Relaxed structures: LaAl2Pb2

Films of LaAl2Pb2 with (10-11) faces were cut to different thicknesses. Each has the bulk's composition, and bare surfaces. Indices refer to the conventional cell of the ordered crystal (P-3m1). On the hexagonal axes of the simpler crystal in which Al and Pb aren't told apart, (10-11) is of the type {10-11}. The in-plane lattice was held at the bulk's, and all atoms relaxed.

The (10-11) surface of LaAl2Pb2 (P-3m1), 3.6 Å film, relaxed in PBE (VASP):
5
Lattice="4.9654 0 0 -2.4827 8.0404 0 0 0 15.5709" pbc="T T F"
Pb 0 7.081 6.847
Al 0 4.278 7.557
La 2.483 2.255 7.785
Al 0 0.231 8.014
Pb 2.483 5.468 8.724

The (10-11) surface of LaAl2Pb2 (P-3m1), 7.3 Å film, relaxed in PBE (VASP):
10
Lattice="4.9654 0 0 -2.4827 8.0404 0 0 0 19.2011" pbc="T T F"
Pb 0 6.017 6.878
Al 0 3.062 7.597
Al 2.483 7.067 8.305
Pb 2.483 4.273 8.537
La 2.483 1.032 8.601
La 0 5.732 10.6
Pb 0 2.49 10.665
Al 2.483 7.737 10.896
Al 2.483 3.702 11.604
Pb 2.483 0.746 12.323

The (10-11) surface of LaAl2Pb2 (P-3m1), 10.9 Å film, relaxed in PBE (VASP):
15
Lattice="4.9654 0 0 -2.4827 8.0404 0 0 0 22.8314" pbc="T T F"
Pb 0 7.01 6.902
Al 0 0.207 7.659
Al 0 4.264 7.888
La 2.483 2.274 8.025
Pb 2.483 5.508 8.929
Pb 0 1.267 10.325
Al 2.483 2.347 11.285
La 0 4.509 11.416
Al 2.483 6.671 11.546
Pb 0 7.751 12.507
Pb 2.483 3.51 13.903
La 2.483 6.744 14.806
Al 0 4.754 14.943
Al 2.483 0.771 15.173
Pb 0 2.008 15.929
